Relaxed structures from a DFT study of interstitial F in GeO2 (P3121)

They can include metastable forms and reference structures, such as a clean host or a free molecule. Learned potentials proposed many of the starting structures, and made any amorphous part.

A periodic cell (FGe24O48, charge +2, atomic moments summing to 0.9 μB), relaxed in r2SCAN:
73
Lattice="-4.9875 -8.6387 0 -9.9751 0 0 0 0 -11.3487" pbc="T T T"
Ge -6.023 -1.96 -11.339
O -6.679 -0.384 -10.904
O -1.624 -0.351 -10.948
O -4.264 -4.691 -10.847
O -9.02 -4.575 -10.771
F -8.441 -7.355 -9.951
O -11.195 -2.893 -10.018
O -13.644 -7.265 -9.899
O -10.75 -6.621 -9.945
O -6.252 -2.957 -9.897
Ge -10.118 -4.149 -9.454
Ge -7.661 -0.014 -9.489
Ge -5.256 -4.331 -9.438
Ge -2.486 -0.22 -9.445
O -11.096 -5.667 -9.044
O -6.304 -5.672 -8.974
O -3.718 -1.358 -8.999
O -8.736 -1.349 -9.031
O -11.661 -8.554 -8.009
O -6.621 -8.331 -8.035
O -4.235 -3.979 -8.03
O -9.259 -3.888 -7.966
Ge -6.079 -6.713 -7.571
Ge -3.572 -2.422 -7.571
Ge -8.568 -2.314 -7.559
O -4.413 -6.928 -7.073
O -1.893 -2.612 -7.097
O -6.935 -2.693 -7.016
O -9.457 -7.197 -6.831
Ge -11.149 -7.593 -6.673
O -6.926 -6.056 -6.18
O -4.417 -1.652 -6.218
O -9.391 -1.555 -6.195
O -11.955 -6.164 -6.085
Ge -6.041 -2.014 -5.681
Ge -11.049 -1.894 -5.692
Ge -8.549 -6.298 -5.576
Ge -3.694 -6.218 -5.637
O -6.61 -0.27 -5.304
O -9.166 -4.699 -5.198
O -4.276 -4.642 -5.158
O -1.776 -0.357 -5.202
O -13.836 -7.344 -4.275
O -11.193 -2.961 -4.295
O -6.239 -2.916 -4.197
O -8.732 -7.293 -4.126
Ge -12.714 -8.594 -3.81
Ge -10.17 -4.301 -3.803
Ge -2.733 -0.05 -3.751
Ge -5.246 -4.307 -3.706
O -8.581 -1.43 -3.437
O -11.19 -5.664 -3.348
O -6.287 -5.653 -3.271
O -3.783 -1.387 -3.3
O -11.671 -8.263 -2.445
O -6.688 -8.337 -2.362
O -9.158 -3.977 -2.383
O -4.194 -4.002 -2.333
Ge -8.444 -2.422 -1.964
Ge -6.098 -6.75 -1.892
Ge -11.106 -6.677 -1.916
Ge -3.566 -2.421 -1.881
O -1.865 -2.651 -1.479
O -4.446 -7.011 -1.359
O -6.799 -2.682 -1.411
O -9.49 -7.013 -1.264
O -11.985 -5.892 -0.612
O -9.3 -1.665 -0.612
O -6.933 -6.057 -0.49
O -4.338 -1.724 -0.454
Ge -10.968 -1.92 -0.152
Ge -3.625 -6.248 -0.001
Ge -8.611 -6.142 -0.05

A periodic cell (FGe54O108, charge -1), relaxed in r2SCAN:
163
Lattice="7.4813 -4.3193 -11.3487 0 8.6387 -11.3487 7.4813 4.3193 11.3487" pbc="T T T"
O 8.044 2.611 -17.519
Ge 6.369 2.371 -17.037
O 5.737 3.939 -16.546
O 8.667 5.705 -15.674
O 6.179 1.319 -15.633
O 3.698 5.636 -15.63
Ge 9.68 4.357 -15.172
Ge 7.244 0.009 -15.131
Ge 4.737 4.304 -15.137
O 8.57 3.074 -14.692
O 11.172 7.315 -14.656
O 6.192 7.297 -14.648
O 8.263 0.417 -13.753
O 10.694 4.719 -13.782
O 5.743 4.674 -13.734
Ge 8.858 2.019 -13.296
Ge 11.362 6.248 -13.259
Ge 6.385 6.239 -13.246
O 5.559 1.673 -12.761
O 8.056 5.989 -12.76
O 3.078 5.991 -12.748
O 8.044 2.607 -11.839
O 5.566 6.918 -11.836
O 10.549 6.933 -11.848
Ge 6.38 2.358 -11.353
Ge 3.897 6.668 -11.336
Ge 8.886 6.651 -11.342
O 8.27 -0.421 -10.859
O 10.688 3.901 -10.948
O 3.245 8.221 -10.853
O 8.255 8.22 -10.855
O 13.225 8.232 -10.868
O 5.748 3.923 -10.85
O 8.589 -3.075 -9.95
O 6.199 1.29 -9.96
O 3.703 5.608 -9.938
O 8.701 5.595 -9.946
O 13.697 5.617 -9.948
O 11.38 1.734 -9.601
Ge 7.248 -0.035 -9.47
Ge 9.759 4.24 -9.508
Ge 2.245 8.632 -9.457
Ge 7.226 8.589 -9.47
Ge 12.22 8.595 -9.463
Ge 4.745 4.28 -9.442
O 6.183 -1.354 -8.988
O 3.698 2.951 -8.962
O 8.668 2.959 -8.966
O 1.226 7.288 -8.955
O 6.187 7.259 -8.968
O 11.175 7.268 -8.976
O 8.234 0.341 -8.056
O 10.727 4.634 -8.07
O 8.229 8.967 -8.06
O 13.232 8.971 -8.064
O 3.264 9.089 -8.096
O 5.743 4.652 -8.033
Ge 6.382 -2.414 -7.591
Ge 3.872 1.894 -7.558
Ge 8.85 1.918 -7.555
Ge 1.408 6.236 -7.556
Ge 6.374 6.223 -7.551
Ge 11.353 6.198 -7.58
O 8.059 -2.616 -7.109
O 5.544 1.673 -7.062
O 3.083 6.019 -7.067
O 8.047 5.99 -7.064
O 13.032 5.991 -7.088
O 10.478 1.626 -6.98
O 5.561 -1.727 -6.185
O 10.547 -1.633 -6.224
O 3.049 2.596 -6.163
O 8.012 2.63 -6.167
O 13.012 2.663 -6.17
O 5.565 6.941 -6.153
O 10.543 6.912 -6.178
Ge 3.887 -1.96 -5.696
Ge 8.882 -1.884 -5.728
Ge 1.372 2.365 -5.673
Ge 6.348 2.388 -5.66
Ge 11.351 2.393 -5.665
Ge 3.889 6.721 -5.661
Ge 8.871 6.693 -5.671
O 3.258 -0.387 -5.231
O 8.221 -0.334 -5.212
O 0.763 3.944 -5.186
O 5.699 3.945 -5.167
O 10.71 3.961 -5.18
O 3.222 8.283 -5.211
O 8.25 8.268 -5.191
O 1.238 1.323 -4.251
O 6.167 1.327 -4.255
O 8.67 5.647 -4.26
O 3.682 5.665 -4.264
O 6.191 9.983 -4.307
O 11.189 1.353 -4.242
Ge 2.307 0.002 -3.793
Ge 7.223 -0.004 -3.793
Ge 12.215 0.003 -3.79
Ge 9.703 4.309 -3.773
Ge 7.229 8.656 -3.799
Ge 4.723 4.344 -3.743
O 8.676 2.97 -3.28
O 13.68 2.997 -3.295
O 6.191 7.342 -3.275
O 11.177 7.292 -3.299
O 8.732 11.646 -3.285
O 3.659 3.049 -3.199
O 3.423 0.342 -2.472
O 8.237 0.344 -2.39
O 13.228 0.352 -2.387
O 5.805 4.708 -2.406
O 10.727 4.669 -2.378
O 8.253 9.016 -2.404
Ge 3.936 1.92 -1.865
Ge 8.88 1.902 -1.884
Ge 13.855 1.921 -1.909
Ge 11.366 6.235 -1.895
Ge 6.373 6.283 -1.866
Ge 8.891 10.571 -1.895
O 3.07 6.32 -1.572
O 0.564 1.675 -1.433
O 10.564 1.661 -1.418
O 5.62 1.856 -1.37
O 8.061 6.025 -1.403
O 5.555 10.316 -1.422
O 13.044 2.602 -0.494
O 5.546 6.924 -0.465
O 10.562 6.928 -0.488
O 8.051 11.25 -0.499
O 3.053 2.274 -0.401
O 8.127 2.572 -0.446
F 3.934 4.585 -0.075
Ge 1.364 2.303 0.009
Ge 11.371 2.351 -0.007
Ge 3.863 6.569 0.019
Ge 8.886 6.691 0.005
Ge 6.38 10.984 -0.01
Ge 6.447 2.447 0.087
O 10.755 3.923 0.489
O 8.277 8.268 0.491
O 6.149 3.994 0.828
O 6.168 1.245 1.36
O 11.185 1.293 1.396
O 8.735 5.646 1.417
Ge 4.71 4.456 1.8
Ge 9.732 4.28 1.885
Ge 7.267 8.611 1.901
O 3.672 3.085 2.286
O 8.703 2.941 2.368
O 6.279 7.267 2.394
O 10.742 4.642 3.291
O 8.279 8.986 3.302
O 5.621 4.673 3.366
Ge 3.89 2.046 3.689
Ge 8.867 1.894 3.778
Ge 6.335 6.203 3.799
O 5.541 1.739 4.231
O 10.542 1.647 4.265
O 8.013 5.962 4.312
O 8.053 2.605 5.173
Ge 6.365 2.407 5.638
O 5.759 3.972 6.166

A periodic cell (FGe54O108, charge +1), relaxed in r2SCAN:
163
Lattice="7.4813 -4.3193 -11.3487 0 8.6387 -11.3487 7.4813 4.3193 11.3487" pbc="T T T"
O 8.036 2.617 -17.509
Ge 6.365 2.378 -17.017
O 5.726 3.939 -16.512
O 6.172 1.322 -15.613
O 8.673 5.661 -15.61
O 3.768 5.668 -15.535
Ge 7.22 -0.006 -15.135
Ge 4.772 4.294 -15.069
Ge 9.709 4.32 -15.124
O 8.663 2.991 -14.643
O 6.169 7.302 -14.641
O 11.161 7.316 -14.641
O 8.23 0.359 -13.734
O 5.82 4.664 -13.696
O 10.709 4.695 -13.717
Ge 8.844 1.932 -13.241
Ge 6.381 6.264 -13.221
Ge 11.344 6.263 -13.232
O 3.064 5.992 -12.76
O 5.527 1.667 -12.74
O 8.06 6.117 -12.721
O 8.019 2.624 -11.84
O 5.542 6.944 -11.823
O 10.555 6.977 -11.821
Ge 3.863 6.705 -11.356
Ge 6.349 2.376 -11.346
Ge 11.328 2.394 -11.344
Ge 8.88 6.792 -11.312
O 8.235 -0.372 -10.877
O 5.692 3.933 -10.865
O 10.706 3.963 -10.853
O 3.214 8.268 -10.875
O 13.251 8.266 -10.853
O 8.329 8.4 -10.806
O 6.165 1.305 -9.953
O 11.151 1.31 -9.955
O 3.65 5.65 -9.956
O 13.66 5.634 -9.96
O 8.682 -2.981 -9.94
O 8.673 5.713 -9.927
Ge 7.229 -0.01 -9.471
Ge 4.701 4.33 -9.46
Ge 9.69 4.351 -9.46
Ge 2.221 8.625 -9.458
Ge 12.258 8.614 -9.438
Ge 7.448 8.848 -9.35
O 6.196 -1.345 -8.964
O 3.682 2.975 -8.967
O 8.655 3.008 -8.986
O 1.166 7.307 -8.968
O 11.19 7.306 -8.952
O 6.266 7.599 -8.918
O 8.248 0.365 -8.08
O 10.701 4.688 -8.051
O 5.747 4.827 -8.135
O 3.26 8.968 -8.065
O 13.255 8.998 -8.03
O 8.488 8.818 -7.889
Ge 6.435 -2.396 -7.567
Ge 3.834 1.887 -7.587
Ge 8.854 1.942 -7.589
Ge 1.366 6.245 -7.569
Ge 11.35 6.244 -7.551
Ge 6.374 6.388 -7.62
O 8.113 -2.632 -7.094
O 5.507 1.641 -7.107
O 10.524 1.702 -7.085
O 3.045 6.018 -7.092
O 8.012 6.033 -7.078
O 13.024 6 -7.067
O 10.576 -1.708 -6.158
O 3.028 2.573 -6.182
O 8.003 2.619 -6.2
O 13.02 2.616 -6.157
O 5.532 7.01 -6.197
O 10.528 6.955 -6.156
O 5.69 -1.671 -6.126
Ge 8.896 -1.937 -5.669
Ge 1.353 2.367 -5.68
Ge 6.336 2.356 -5.713
Ge 11.341 2.392 -5.681
Ge 3.867 6.734 -5.702
Ge 8.847 6.723 -5.688
Ge 4.053 -1.895 -5.546
O 3.305 -0.354 -5.159
O 8.267 -0.364 -5.19
O 0.743 3.94 -5.193
O 5.691 3.921 -5.23
O 10.721 3.972 -5.216
O 3.226 8.292 -5.19
O 8.241 8.304 -5.174
O 1.179 1.294 -4.288
O 6.162 1.292 -4.317
O 11.163 1.337 -4.273
O 3.686 5.674 -4.302
O 8.661 5.669 -4.282
O 6.158 9.963 -4.273
Ge 2.245 -0.009 -3.779
Ge 7.219 -0.019 -3.811
Ge 12.205 0.003 -3.788
Ge 4.69 4.313 -3.831
Ge 9.706 4.334 -3.82
Ge 7.206 8.64 -3.774
O 8.696 2.964 -3.363
O 3.619 3.001 -3.344
O 13.671 2.971 -3.303
O 6.151 7.31 -3.32
O 8.7 11.6 -3.309
O 11.157 7.329 -3.231
O 13.241 0.347 -2.4
O 3.247 0.365 -2.375
O 8.21 0.358 -2.394
O 5.691 4.674 -2.415
O 10.7 4.663 -2.398
O 8.211 8.992 -2.368
Ge 8.906 1.911 -1.969
Ge 13.887 1.91 -1.912
Ge 3.843 1.958 -1.938
Ge 6.311 6.246 -1.922
Ge 11.334 6.216 -1.87
Ge 8.875 10.553 -1.896
O 5.557 1.792 -1.547
O 10.554 1.627 -1.427
O 0.597 1.68 -1.416
O 3.036 6.019 -1.4
O 7.987 5.986 -1.44
O 5.54 10.333 -1.409
O 8.068 2.648 -0.582
O 3.076 2.625 -0.495
O 13.057 2.59 -0.503
O 5.525 6.924 -0.494
O 8.051 11.244 -0.496
O 10.488 6.821 -0.44
Ge 6.384 2.469 -0.164
Ge 11.396 2.296 -0.028
Ge 1.399 2.38 -0.004
Ge 8.792 6.631 -0.017
Ge 6.377 11.011 -0.012
O 10.699 3.856 0.442
O 5.74 3.935 0.503
O 8.225 8.196 0.523
F 5.942 1.04 0.943
O 8.551 5.478 1.337
O 11.205 1.303 1.414
Ge 9.71 4.269 1.813
Ge 4.708 4.308 1.898
Ge 7.204 8.622 1.901
O 7.542 2.179 1.967
O 3.729 2.923 2.353
O 6.155 7.292 2.379
O 8.823 2.709 2.483
O 10.625 4.632 3.263
O 5.731 4.668 3.287
O 8.221 8.993 3.293
Ge 3.88 1.895 3.785
Ge 6.344 6.243 3.785
Ge 9.006 1.715 4.101
O 5.577 1.679 4.242
O 8.021 5.997 4.259
O 10.707 1.716 4.39
O 8.042 2.624 5.228
Ge 6.337 2.378 5.677
O 5.723 3.953 6.144

A periodic cell (FGe54O108, charge +3), relaxed in r2SCAN:
163
Lattice="7.4813 -4.3193 -11.3487 0 8.6387 -11.3487 7.4813 4.3193 11.3487" pbc="T T T"
O 8.023 5.949 -18.379
O 7.975 2.652 -17.57
Ge 6.361 2.363 -16.961
O 5.704 3.951 -16.594
O 3.648 5.66 -15.635
O 8.672 5.658 -15.565
O 6.223 1.376 -15.504
Ge 4.725 4.348 -15.174
Ge 7.253 0.001 -15.104
Ge 9.69 4.297 -15.123
O 8.673 2.967 -14.606
O 6.192 7.298 -14.645
O 11.11 7.419 -14.497
O 5.75 4.664 -13.77
O 8.28 0.315 -13.707
O 10.741 4.678 -13.725
Ge 6.371 6.228 -13.264
Ge 11.38 6.219 -13.26
Ge 8.887 1.892 -13.214
O 3.14 5.994 -12.786
O 5.586 1.64 -12.741
O 8.059 5.977 -12.735
O 8.068 2.581 -11.809
O 5.606 6.899 -11.822
O 10.493 6.875 -11.734
Ge 6.393 2.332 -11.326
Ge 3.919 6.686 -11.349
Ge 8.694 6.614 -11.238
O 8.226 -0.399 -10.853
O 5.761 3.909 -10.864
O 10.696 3.893 -10.861
O 3.273 8.248 -10.869
O 8.245 8.232 -10.783
O 13.405 8.364 -10.839
O 11.389 6.464 -10.321
O 8.684 -3.021 -9.957
O 3.678 5.608 -9.975
O 6.157 1.263 -9.939
O 11.185 1.318 -9.924
O 8.682 5.567 -9.841
Ge 7.183 -0.086 -9.467
Ge 4.713 4.27 -9.487
Ge 2.26 8.62 -9.473
Ge 12.32 8.857 -9.537
Ge 9.691 4.172 -9.444
O 11.17 7.351 -9.359
Ge 7.184 8.661 -9.414
O 6.164 -1.446 -8.979
O 3.665 2.943 -9.005
O 8.617 2.875 -8.964
O 1.192 7.287 -9.006
O 6.153 7.303 -8.983
O 10.812 4.449 -8.097
O 5.691 4.654 -8.067
O 8.157 0.251 -8.027
O 3.235 8.97 -8.043
O 8.209 9.044 -8.036
O 13.14 8.982 -8.013
Ge 8.767 1.823 -7.55
Ge 3.857 1.924 -7.571
Ge 6.291 6.229 -7.586
Ge 1.396 6.289 -7.569
Ge 6.36 -2.409 -7.505
O 5.524 1.678 -7.069
O 3.046 6.019 -7.063
O 7.966 5.997 -7.083
O 10.449 1.586 -7.05
O 12.922 5.759 -6.84
Ge 11.237 5.335 -6.674
O 12.942 2.686 -6.256
O 8.012 2.604 -6.165
O 3.035 2.655 -6.188
O 10.419 6.79 -6.164
O 5.527 6.947 -6.166
O 5.525 -1.7 -6.133
O 10.522 -1.729 -6.131
Ge 3.832 -1.904 -5.685
Ge 11.326 2.287 -5.72
Ge 1.369 2.422 -5.686
Ge 6.33 2.389 -5.667
Ge 3.863 6.707 -5.654
Ge 8.709 6.746 -5.683
Ge 8.845 -1.952 -5.648
O 10.751 4.03 -5.326
O 8.226 -0.371 -5.188
O 3.229 -0.324 -5.21
O 0.708 3.985 -5.213
O 5.72 3.965 -5.188
O 3.218 8.275 -5.176
O 8.173 8.335 -5.198
O 6.168 1.339 -4.257
O 1.166 1.362 -4.288
O 3.664 5.653 -4.257
O 8.584 5.651 -4.291
O 11.169 1.416 -4.212
O 6.151 10.053 -4.214
Ge 2.232 0.048 -3.802
Ge 7.212 0.005 -3.791
Ge 4.709 4.319 -3.782
Ge 9.675 4.393 -3.786
Ge 7.181 8.691 -3.771
Ge 12.203 0.058 -3.721
O 8.743 2.975 -3.387
O 11.226 7.269 -3.379
O 3.676 2.983 -3.296
O 13.68 2.975 -3.318
O 6.149 7.355 -3.286
O 8.687 11.651 -3.321
O 10.789 4.695 -2.472
O 3.237 0.368 -2.388
O 8.245 0.372 -2.4
O 5.743 4.687 -2.395
O 8.241 9.023 -2.397
O 13.224 0.382 -2.323
Ge 8.976 10.562 -1.975
Ge 3.887 1.928 -1.896
Ge 8.863 1.946 -1.936
Ge 13.885 1.969 -1.885
Ge 6.358 6.258 -1.913
Ge 11.434 6.266 -1.944
O 8.056 6.022 -1.48
O 0.577 1.673 -1.391
O 5.564 1.687 -1.421
O 10.543 1.741 -1.446
O 3.09 5.986 -1.413
O 5.526 10.292 -1.287
O 10.566 6.982 -0.582
O 3.086 2.614 -0.476
O 8.047 2.65 -0.539
O 13.037 2.685 -0.505
O 5.572 6.943 -0.484
O 8.158 11.247 -0.529
Ge 11.341 2.516 -0.082
Ge 8.909 6.692 -0.098
Ge 6.488 11.18 -0.136
Ge 1.414 2.37 0.004
Ge 6.377 2.395 -0.026
Ge 3.902 6.657 -0.001
O 10.675 4.051 0.44
O 8.273 8.284 0.411
O 5.742 3.953 0.492
O 11.173 1.422 1.318
F 6.421 9.987 1.332
O 6.179 1.347 1.384
O 8.672 5.725 1.364
Ge 4.713 4.272 1.89
Ge 9.679 4.363 1.877
Ge 7.416 8.467 1.906
O 8.639 3.024 2.349
O 6.182 7.329 2.344
O 3.663 2.96 2.399
O 5.71 4.676 3.303
O 10.681 4.682 3.291
O 8.235 9.019 3.322
Ge 3.85 1.905 3.805
Ge 8.816 1.994 3.78
Ge 6.345 6.24 3.757
O 8.015 6.066 4.249
O 5.529 1.698 4.298
O 10.494 1.736 4.255
O 7.996 2.689 5.185
Ge 6.33 2.431 5.688
O 5.655 3.991 6.186

A periodic cell (FGe54O108, atomic moments summing to 0.9 μB), relaxed in r2SCAN:
163
Lattice="7.4813 -4.3193 -11.3487 0 8.6387 -11.3487 7.4813 4.3193 11.3487" pbc="T T T"
O 8.06 2.631 -17.512
Ge 6.383 2.408 -17.023
O 5.752 3.976 -16.535
O 6.184 1.346 -15.627
O 3.701 5.664 -15.612
O 8.669 5.662 -15.614
Ge 9.703 4.315 -15.154
Ge 7.223 0.014 -15.138
Ge 4.765 4.351 -15.119
O 8.652 2.998 -14.647
O 11.178 7.3 -14.639
O 6.169 7.38 -14.558
O 10.796 4.624 -13.808
O 8.222 0.375 -13.727
O 5.815 4.709 -13.742
Ge 11.414 6.185 -13.284
Ge 8.854 1.945 -13.243
Ge 6.433 6.269 -13.207
O 3.046 6.001 -12.766
O 8.129 6.138 -12.758
O 5.544 1.715 -12.747
O 8.035 2.657 -11.848
O 10.646 6.745 -11.822
O 5.529 6.816 -11.779
Ge 8.855 -1.914 -11.352
Ge 6.368 2.41 -11.351
Ge 8.939 6.892 -11.35
Ge 11.324 2.424 -11.338
Ge 3.83 6.662 -11.335
O 7.373 7.986 -10.968
O 8.246 -0.342 -10.856
O 5.715 3.968 -10.857
O 10.681 3.992 -10.884
O 3.26 8.256 -10.852
O 13.23 8.283 -10.883
F 9.359 8.619 -10.888
O 8.664 -2.984 -9.959
O 13.641 5.655 -9.964
O 6.194 1.364 -9.942
O 11.142 1.379 -9.926
O 3.622 5.607 -9.934
O 8.717 5.838 -9.934
Ge 4.702 4.303 -9.451
Ge 9.7 4.444 -9.488
Ge 2.232 8.653 -9.466
Ge 12.259 8.683 -9.461
Ge 7.249 0.046 -9.45
Ge 6.935 8.692 -9.338
O 3.687 2.956 -8.954
O 8.651 3.119 -8.969
O 1.199 7.319 -8.968
O 11.193 7.384 -8.951
O 6.202 -1.271 -8.943
O 5.904 7.415 -8.734
O 8.221 8.984 -8.176
O 8.264 0.454 -8.069
O 5.727 4.673 -8.058
O 10.738 4.744 -8.087
O 3.237 9.042 -8.069
O 13.291 9.024 -8.067
Ge 6.386 -2.352 -7.56
Ge 8.867 2.036 -7.589
Ge 1.391 6.256 -7.571
Ge 11.371 6.3 -7.572
Ge 3.884 1.915 -7.539
Ge 6.303 6.228 -7.479
O 8.063 -2.56 -7.07
O 10.534 1.764 -7.09
O 3.064 6.001 -7.078
O 8.009 6.038 -7.096
O 13.04 6.045 -7.077
O 5.557 1.684 -7.046
O 5.529 -1.693 -6.163
O 8.04 2.682 -6.163
O 10.523 6.958 -6.167
O 10.545 -1.669 -6.14
O 3.058 2.62 -6.147
O 13.036 2.634 -6.149
O 5.54 6.83 -6.011
Ge 3.854 -1.944 -5.688
Ge 1.382 2.388 -5.665
Ge 6.378 2.404 -5.656
Ge 11.359 2.403 -5.668
Ge 8.851 6.708 -5.69
Ge 8.87 -1.896 -5.649
Ge 3.831 6.67 -5.632
O 3.214 -0.377 -5.199
O 0.757 3.961 -5.186
O 5.709 3.961 -5.175
O 10.723 3.965 -5.166
O 3.197 8.256 -5.227
O 8.192 8.27 -5.212
O 8.219 -0.343 -5.15
O 1.187 1.33 -4.263
O 11.162 1.318 -4.287
O 8.664 5.662 -4.281
O 6.167 9.957 -4.281
O 6.21 1.371 -4.232
O 3.611 5.615 -4.232
Ge 2.225 -0.007 -3.782
Ge 12.211 -0.003 -3.783
Ge 4.705 4.314 -3.763
Ge 9.708 4.339 -3.772
Ge 7.207 8.625 -3.789
Ge 7.24 0.036 -3.73
O 3.686 2.963 -3.282
O 13.662 2.999 -3.314
O 6.164 7.307 -3.273
O 11.19 7.352 -3.279
O 8.656 11.622 -3.3
O 8.661 3.023 -3.249
O 3.238 0.346 -2.377
O 13.211 0.386 -2.378
O 5.717 4.687 -2.365
O 10.719 4.721 -2.377
O 8.243 8.984 -2.403
O 8.283 0.393 -2.346
Ge 3.869 1.912 -1.878
Ge 13.857 1.953 -1.905
Ge 6.344 6.256 -1.866
Ge 11.353 6.284 -1.885
Ge 8.85 10.557 -1.903
Ge 8.881 1.971 -1.846
O 5.624 10.326 -1.463
O 0.568 1.711 -1.413
O 5.537 1.677 -1.359
O 10.573 1.792 -1.4
O 3.039 6.02 -1.387
O 8.019 6.009 -1.382
O 3.055 2.615 -0.477
O 13.071 2.683 -0.502
O 5.521 6.968 -0.476
O 10.521 6.97 -0.486
O 8.056 11.247 -0.483
O 8.023 2.603 -0.434
Ge 6.332 2.438 0.021
Ge 11.403 2.456 0.011
Ge 8.851 6.713 0.009
Ge 6.368 11.026 -0.02
O 5.703 4.017 0.478
O 10.736 4.014 0.49
O 8.218 8.282 0.487
O 8.671 5.662 1.418
O 6.069 1.489 1.502
O 11.306 1.46 1.461
Ge 9.724 4.337 1.901
Ge 4.703 4.365 1.898
Ge 7.208 8.654 1.888
O 3.647 3.048 2.4
O 8.688 2.992 2.363
O 6.176 7.321 2.389
O 5.728 4.702 3.298
O 10.725 4.67 3.319
O 8.225 9.017 3.286
Ge 8.855 1.904 3.738
Ge 3.855 1.97 3.782
Ge 6.371 6.265 3.791
O 10.512 1.644 4.273
O 5.526 1.692 4.272
O 8.043 6.015 4.281
O 8.031 2.577 5.148
Ge 6.362 2.379 5.67
O 5.76 3.953 6.174

A periodic cell (FGe54O108, charge +2, atomic moments summing to 0.9 μB), relaxed in r2SCAN:
163
Lattice="7.4813 -4.3193 -11.3487 0 8.6387 -11.3487 7.4813 4.3193 11.3487" pbc="T T T"
O 8.002 2.619 -17.546
Ge 6.382 2.358 -16.944
O 5.732 3.944 -16.563
O 3.657 5.667 -15.656
O 8.657 5.668 -15.6
O 6.207 1.356 -15.502
Ge 4.719 4.356 -15.174
Ge 7.243 -0.011 -15.089
Ge 9.683 4.32 -15.128
O 11.17 7.33 -14.666
O 8.667 2.967 -14.648
O 6.164 7.326 -14.642
O 5.703 4.698 -13.752
O 8.282 0.333 -13.709
O 10.689 4.7 -13.721
Ge 8.885 1.921 -13.236
Ge 6.332 6.262 -13.243
Ge 11.264 6.285 -13.249
O 5.601 1.683 -12.759
O 3.028 6.024 -12.755
O 7.988 5.982 -12.715
O 10.419 7.082 -11.93
O 8.072 2.627 -11.836
O 5.518 6.96 -11.842
Ge 3.848 6.723 -11.352
Ge 13.805 6.849 -11.427
Ge 6.397 2.403 -11.349
Ge 8.793 6.729 -11.338
O 8.215 -0.36 -10.87
O 10.738 3.945 -10.869
O 5.746 3.97 -10.884
O 3.203 8.285 -10.868
O 8.173 8.295 -10.846
O 13.377 8.389 -10.753
O 6.163 1.342 -9.957
O 3.656 5.647 -9.963
O 8.652 -2.972 -9.938
O 11.177 1.348 -9.931
O 8.75 5.703 -9.895
O 11.642 6.34 -9.913
Ge 7.191 -0.003 -9.48
Ge 4.711 4.319 -9.494
Ge 9.729 4.308 -9.473
Ge 2.215 8.658 -9.456
Ge 7.174 8.677 -9.44
Ge 12.28 8.825 -9.438
O 6.154 -1.334 -8.966
O 3.673 2.983 -9.009
O 8.642 2.992 -9.013
O 1.173 7.313 -8.973
O 6.129 7.337 -8.977
O 11.298 7.302 -9.036
O 8.182 0.362 -8.064
O 5.699 4.689 -8.076
O 8.208 9.044 -8.056
O 10.743 4.416 -8.015
O 0.833 4.678 -8.029
O 3.219 9.007 -8.045
O 13.171 9.074 -7.965
Ge 8.801 1.937 -7.604
Ge 3.866 1.966 -7.576
Ge 1.418 6.287 -7.565
Ge 6.303 6.263 -7.589
Ge 6.374 -2.313 -7.511
O 8.041 -2.597 -7.051
O 10.461 1.631 -7.064
O 5.535 1.719 -7.082
O 3.077 6.05 -7.068
O 7.981 6.031 -7.094
O 12.94 5.771 -6.835
Ge 11.25 5.369 -6.669
O 10.54 -1.679 -6.15
O 3.034 2.696 -6.197
O 8.03 2.67 -6.195
O 12.968 2.682 -6.243
O 5.546 6.965 -6.155
O 5.529 -1.623 -6.129
O 10.433 6.804 -6.109
Ge 3.841 -1.883 -5.691
Ge 11.339 2.308 -5.721
Ge 1.377 2.425 -5.681
Ge 6.358 2.42 -5.684
Ge 8.713 6.747 -5.671
Ge 8.871 -1.909 -5.649
Ge 3.878 6.732 -5.646
O 10.786 4.049 -5.303
O 3.201 -0.324 -5.197
O 8.23 -0.341 -5.181
O 0.693 3.977 -5.204
O 5.726 3.985 -5.194
O 3.223 8.294 -5.177
O 8.18 8.333 -5.178
O 1.174 1.373 -4.28
O 6.183 1.366 -4.278
O 8.576 5.628 -4.3
O 3.669 5.661 -4.262
O 11.183 1.409 -4.231
O 6.145 10.048 -4.246
Ge 2.208 0.037 -3.784
Ge 7.201 0.017 -3.792
Ge 12.211 0.033 -3.76
Ge 4.712 4.324 -3.788
Ge 9.688 4.391 -3.785
Ge 7.159 8.693 -3.771
O 8.756 2.974 -3.381
O 11.198 7.298 -3.361
O 3.673 2.99 -3.305
O 13.663 2.975 -3.293
O 6.144 7.339 -3.295
O 8.636 11.668 -3.294
O 10.794 4.705 -2.468
O 3.223 0.375 -2.381
O 8.231 0.383 -2.4
O 5.741 4.686 -2.396
O 8.187 9.032 -2.379
O 13.192 0.368 -2.328
Ge 3.867 1.94 -1.897
Ge 8.86 1.947 -1.924
Ge 13.849 1.947 -1.871
Ge 6.358 6.256 -1.911
Ge 11.44 6.274 -1.949
Ge 8.853 10.592 -1.916
O 8.057 6.008 -1.483
O 0.553 1.684 -1.388
O 5.544 1.702 -1.419
O 10.535 1.746 -1.426
O 3.084 6.016 -1.416
O 5.43 10.304 -1.288
O 10.581 6.95 -0.562
O 3.055 2.633 -0.487
O 8.031 2.668 -0.544
O 13.019 2.658 -0.48
O 5.577 6.934 -0.479
O 8.003 11.264 -0.504
Ge 8.918 6.672 -0.102
Ge 1.383 2.395 0.004
Ge 6.363 2.408 -0.025
Ge 11.33 2.469 -0.032
Ge 3.894 6.696 -0.005
O 8.298 8.265 0.406
O 5.732 3.975 0.476
O 10.685 4.024 0.467
O 6.161 1.382 1.4
O 11.141 1.392 1.374
O 8.681 5.723 1.371
F 6.495 9.953 1.377
Ge 4.707 4.303 1.874
Ge 9.693 4.367 1.895
Ge 7.466 8.453 1.915
O 3.659 2.988 2.379
O 8.645 3.037 2.364
O 6.217 7.333 2.362
O 5.712 4.683 3.289
O 10.694 4.718 3.302
Ge 3.855 1.937 3.787
Ge 8.827 1.982 3.774
Ge 6.36 6.234 3.766
O 5.531 1.716 4.28
O 10.507 1.743 4.251
O 8.031 6.052 4.255
O 8.011 2.673 5.182
Ge 6.338 2.439 5.673
O 5.712 4.021 6.16
